Relaxed structures: SrCd2As2

One point defect at a time was put into strained SrCd2As2: Cd vacancy; Cu interstitial. The perfect cell has 30 atoms. Its lattice was held, and the atoms relaxed.

SrCd2As2 (P-3m1), under +1.2% of biaxial strain in the (0001) plane (on the ordered crystal's own axes), relaxed in PBEsol (VASP):
{"group": "P-3m1", "cell": {"a": 4.495, "c": 7.285}, "sites": [["As", "2d", "1/3", "2/3", 0.2484], ["Cd", "2d", "1/3", "2/3", 0.6336], ["Sr", "1a", 0, 0, 0]]}

A neutral Cd vacancy in SrCd2As2 (P-3m1), under +1.2% of biaxial strain in the (0001) plane (on the ordered crystal's own axes), 30-atom cell, spin-polarized, relaxed in PBEsol (VASP):
{"group": "P31m", "cell": {"a": 7.785, "c": 14.569}, "sites": [["As", "1a", 0, 0, 0.1184], ["As", "1a", 0, 0, 0.6252], ["As", "2b", "1/3", "2/3", 0.1284], ["As", "2b", "1/3", "2/3", 0.6227], ["As", "3c", 0, 0.3335, 0.8747], ["As", "3c", 0, 0.3346, 0.3732], ["Cd", "1a", 0, 0, 0.8174], ["Cd", "2b", "1/3", "2/3", 0.3212], ["Cd", "2b", "1/3", "2/3", 0.8155], ["Cd", "3c", 0, 0.3173, 0.1893], ["Cd", "3c", 0, 0.3346, 0.6813], ["Sr", "3c", 0, 0.6645, 0.0033], ["Sr", "3c", 0, 0.6725, 0.4937]]}

A neutral Cu interstitial in SrCd2As2 (P-3m1), under +1.2% of biaxial strain in the (0001) plane (on the ordered crystal's own axes), 30-atom cell, relaxed in PBEsol (VASP):
{"group": "P31m", "cell": {"a": 7.785, "c": 14.569}, "sites": [["As", "3c", 0, 0.3362, 0.6262], ["As", "3c", 0, 0.3392, 0.1235], ["As", "3c", 0, 0.6676, 0.8763], ["As", "3c", 0, 0.6869, 0.3751], ["Cd", "3c", 0, 0.334, 0.8188], ["Cd", "3c", 0, 0.3586, 0.3148], ["Cd", "3c", 0, 0.6671, 0.6848], ["Cd", "3c", 0, 0.6768, 0.1794], ["Cu", "1a", 0, 0, 0.3075], ["Sr", "1a", 0, 0, 0.5153], ["Sr", "1a", 0, 0, 0.9995], ["Sr", "2b", "1/3", "2/3", 0.5006], ["Sr", "2b", "1/3", "2/3", 0.9984]]}
